Relaxed structures: SrIrGe3

In SrIrGe3, a fraction x of the Ir atoms was replaced by Pt. Every composition used one cell of 10 atoms with 2 of these sites, and the atoms and the lattice relaxed.

SrIrGe3 (Fmm2), relaxed in SG4 (VASP):
{"group": "Fmm2", "cell": {"a": 6.27, "b": 6.279, "c": 10.066}, "sites": [["Ge", "4a", 0, 0, 0.411], ["Ge", "8b", 0.25, 0.25, 0.2545], ["Ir", "4a", 0, 0, 0.649], ["Sr", "4a", 0, 0, 0.0001]]}

SrIrGe3 (Fmm2), relaxed in r2SCAN+SOC (our DFT code):
{"group": "Fmm2", "cell": {"a": 6.333, "b": 6.345, "c": 10.08}, "sites": [["Ge", "4a", 0, 0, 0.4119], ["Ge", "8b", 0.25, 0.25, 0.2537], ["Ir", "4a", 0, 0, 0.65], ["Sr", "4a", 0, 0, 0.9998]]}

SrIrGe3 (Fmm2), relaxed in optB88-vdW (CP2K):
{"group": "Fmm2", "cell": {"a": 6.452, "b": 6.466, "c": 10.253}, "sites": [["Ge", "4a", 0, 0, 0.4139], ["Ge", "8b", 0.25, 0.25, 0.2526], ["Ir", "4a", 0, 0, 0.6499], ["Sr", "4a", 0, 0, 0.0001]]}

Sr2IrPtGe6 (Amm2), relaxed in PBEsol (our DFT code):
{"group": "Amm2", "cell": {"a": 6.297, "b": 6.286, "c": 10.128}, "sites": [["Ge", "2a", 0, 0, 0.4052], ["Ge", "2b", 0.5, 0, 0.9105], ["Ge", "8f", 0.2533, 0.2464, 0.2565], ["Ir", "2b", 0.5, 0, 0.148], ["Pt", "2a", 0, 0, 0.6479], ["Sr", "2a", 0, 0, 0.9985], ["Sr", "2b", 0.5, 0, 0.5021]]}

Sr2IrPtGe6 (Amm2), relaxed in SG4 (VASP):
{"group": "Amm2", "cell": {"a": 6.284, "b": 6.275, "c": 10.123}, "sites": [["Ge", "2a", 0, 0, 0.405], ["Ge", "2b", 0.5, 0, 0.9102], ["Ge", "8f", 0.253, 0.2464, 0.2566], ["Ir", "2b", 0.5, 0, 0.1478], ["Pt", "2a", 0, 0, 0.6476], ["Sr", "2a", 0, 0, 0.9989], ["Sr", "2b", 0.5, 0, 0.5024]]}

Sr2IrPtGe6 (Amm2), relaxed in optB86b-vdW (VASP):
{"group": "Amm2", "cell": {"a": 6.38, "b": 6.362, "c": 10.242}, "sites": [["Ge", "2a", 0, 0, 0.4056], ["Ge", "2b", 0.5, 0, 0.9114], ["Ge", "8f", 0.2534, 0.2463, 0.256], ["Ir", "2b", 0.5, 0, 0.1479], ["Pt", "2a", 0, 0, 0.6474], ["Sr", "2a", 0, 0, 0.9991], ["Sr", "2b", 0.5, 0, 0.5027]]}

Sr2IrPtGe6 (Amm2), relaxed in r2SCAN+SOC (our DFT code):
{"group": "Amm2", "cell": {"a": 6.347, "b": 6.329, "c": 10.15}, "sites": [["Ge", "2a", 0, 0, 0.4053], ["Ge", "2b", 0.5, 0, 0.911], ["Ge", "8f", 0.253, 0.2456, 0.256], ["Ir", "2b", 0.5, 0, 0.1486], ["Pt", "2a", 0, 0, 0.6488], ["Sr", "2a", 0, 0, 0.9981], ["Sr", "2b", 0.5, 0, 0.5024]]}

Sr2IrPtGe6 (Amm2), relaxed in HSE06 (our DFT code):
{"group": "Amm2", "cell": {"a": 6.313, "b": 6.313, "c": 10.196}, "sites": [["Ge", "2a", 0, 0, 0.4059], ["Ge", "2b", 0.5, 0, 0.9119], ["Ge", "8f", 0.2535, 0.2456, 0.2559], ["Ir", "2b", 0.5, 0, 0.1484], ["Pt", "2a", 0, 0, 0.6486], ["Sr", "2a", 0, 0, 0.9978], ["Sr", "2b", 0.5, 0, 0.5019]]}

Sr2IrPtGe6 (Amm2), relaxed in optB88-vdW (CP2K):
{"group": "Amm2", "cell": {"a": 6.478, "b": 6.461, "c": 10.33}, "sites": [["Ge", "2a", 0, 0, 0.406], ["Ge", "2b", 0.5, 0, 0.9135], ["Ge", "8f", 0.2536, 0.2456, 0.255], ["Ir", "2b", 0.5, 0, 0.1488], ["Pt", "2a", 0, 0, 0.6477], ["Sr", "2a", 0, 0, 0.9988], ["Sr", "2b", 0.5, 0, 0.5033]]}

SrPtGe3 (Fmm2), relaxed in r2SCAN (our DFT code):
{"group": "Fmm2", "cell": {"a": 6.365, "b": 6.412, "c": 10.102}, "sites": [["Ge", "4a", 0, 0, 0.596], ["Ge", "8b", 0.25, 0.25, 0.243], ["Pt", "4a", 0, 0, 0.3512], ["Sr", "4a", 0, 0, 0.9976]]}

SrPtGe3 (Fmm2), relaxed in SG4 (VASP):
{"group": "Fmm2", "cell": {"a": 6.309, "b": 6.352, "c": 10.055}, "sites": [["Ge", "4a", 0, 0, 0.596], ["Ge", "8b", 0.25, 0.25, 0.2426], ["Pt", "4a", 0, 0, 0.3522], ["Sr", "4a", 0, 0, 0.9975]]}

SrPtGe3 (Fmm2), relaxed in optB86b-vdW (VASP):
{"group": "Fmm2", "cell": {"a": 6.401, "b": 6.45, "c": 10.169}, "sites": [["Ge", "4a", 0, 0, 0.5954], ["Ge", "8b", 0.25, 0.25, 0.2431], ["Pt", "4a", 0, 0, 0.3522], ["Sr", "4a", 0, 0, 0.9971]]}

SrPtGe3 (Fmm2), relaxed in r2SCAN+SOC (our DFT code):
{"group": "Fmm2", "cell": {"a": 6.363, "b": 6.394, "c": 10.111}, "sites": [["Ge", "4a", 0, 0, 0.5959], ["Ge", "8b", 0.25, 0.25, 0.2428], ["Pt", "4a", 0, 0, 0.3514], ["Sr", "4a", 0, 0, 0.9979]]}

SrPtGe3 (Fmm2), relaxed in HSE06 (our DFT code):
{"group": "Fmm2", "cell": {"a": 6.341, "b": 6.382, "c": 10.154}, "sites": [["Ge", "4a", 0, 0, 0.5949], ["Ge", "8b", 0.25, 0.25, 0.2431], ["Pt", "4a", 0, 0, 0.3517], ["Sr", "4a", 0, 0, 0.9981]]}
